LuAgH2F2 (R3m)

The starting structure is that of CaF2 (Fm-3m), with half of the F replaced by H and Ca replaced by equal parts of Ag and Lu in one ordered arrangement.

PBE+D3(BJ): plane-wave DFT (VASP), gave the structure
PBE0@PBE: hybrid DFT (GPAW), at the PBE+D3(BJ) geometry
r2SCAN+D4: meta-GGA DFT (VASP), at the PBE+D3(BJ) geometry

Computing times, on virtual CPUs of a shared server
Method | k-points | One run
PBE+D3(BJ) (VASP) | 8×8×8 | not given
r2SCAN+D4 (VASP) | 8×8×8 | not given
PBE0@PBE (GPAW) | 4×4×4 | 10 min on 2 CPUs
One run is the wall time to compute the 6-atom cell from scratch, at fixed geometry with those k-points, plus any analysis of its bands, orbitals and charges, which differs between methods.

A machine-learned potential finds that this structure, once disturbed, distorts and gains at least 125 meV per atom. The PBE0@PBE k-mesh misses a band edge, which was reached by a step of 0.84 eV along the PBE+D3(BJ) bands. PBE+D3(BJ) (VASP): With the Lu_3 pseudopotential, Lu's bonds to O and F come out up to about 1% shorter than in all-electron runs with the same functional, and volumes up to 4% smaller.

Property | Method and value
Band gap (eV) | PBE+D3(BJ) gives 1.98, PBE0@PBE gives 3.95, r2SCAN+D4 gives 2.27
Formation energy (eV/atom) | PBE+D3(BJ) gives −1.576
Volume per atom (Å³) | PBE+D3(BJ) gives 14.05
Harmonic-mean electron mass (m_e) | r2SCAN+D4 gives 0.581

In PBE+D3(BJ) the gap is indirect; the valence edge is mainly Ag d. The machine-learned potential PET-MAD-S 1.6+D3(BJ) has no result, as it relaxes the crystal to another structure.

The crystal is trigonal (R3m). Its primitive cell in JSON:
{"lattice_angstrom": [[1.7681, 3.0624, 0.0], [-1.7681, 3.0624, 0.0], [0.0, -2.0416, 7.7866]], "species": ["H", "H", "F", "F", "Ag", "Lu"], "fractional": [[0.8692, 0.8692, 0.6077], [0.3594, 0.3594, 0.0781], [0.6417, 0.6417, 0.925], [0.0946, 0.0946, 0.2837], [0.5238, 0.5238, 0.5714], [0.0114, 0.0114, 0.0341]]}